Relaxed structures: GaN

Biaxial strain was applied to GaN in the (001) plane. Positive strain is tensile. The atoms and the rest of the lattice relaxed, so that the only stress is the imposed one.

GaN (F-43m), -2.4% biaxial strain in the (001) plane, relaxed in PBEsol (VASP):
{"group": "I-4m2", "cell": {"a": 3.103, "c": 4.609}, "sites": [["Ga", "2d", 0, 0.5, 0.75], ["N", "2b", 0, 0, 0.5]]}

GaN (F-43m), -1.2% biaxial strain in the (001) plane, relaxed in PBEsol (VASP):
{"group": "I-4m2", "cell": {"a": 3.141, "c": 4.554}, "sites": [["Ga", "2d", 0, 0.5, 0.75], ["N", "2b", 0, 0, 0.5]]}

GaN (F-43m), +1.2% biaxial strain in the (001) plane, relaxed in PBEsol (VASP):
{"group": "I-4m2", "cell": {"a": 3.218, "c": 4.437}, "sites": [["Ga", "2d", 0, 0.5, 0.75], ["N", "2b", 0, 0, 0.5]]}

GaN (F-43m), +2.4% biaxial strain in the (001) plane, relaxed in PBEsol (VASP):
{"group": "I-4m2", "cell": {"a": 3.256, "c": 4.376}, "sites": [["Ga", "2d", 0, 0.5, 0.75], ["N", "2b", 0, 0, 0.5]]}

GaN (F-43m), +2.4% biaxial strain in the (001) plane, other dimensions held, relaxed in PBEsol (VASP):
{"group": "I-4m2", "cell": {"a": 3.256, "c": 4.497}, "sites": [["Ga", "2d", 0, 0.5, 0.75], ["N", "2b", 0, 0, 0.5]]}
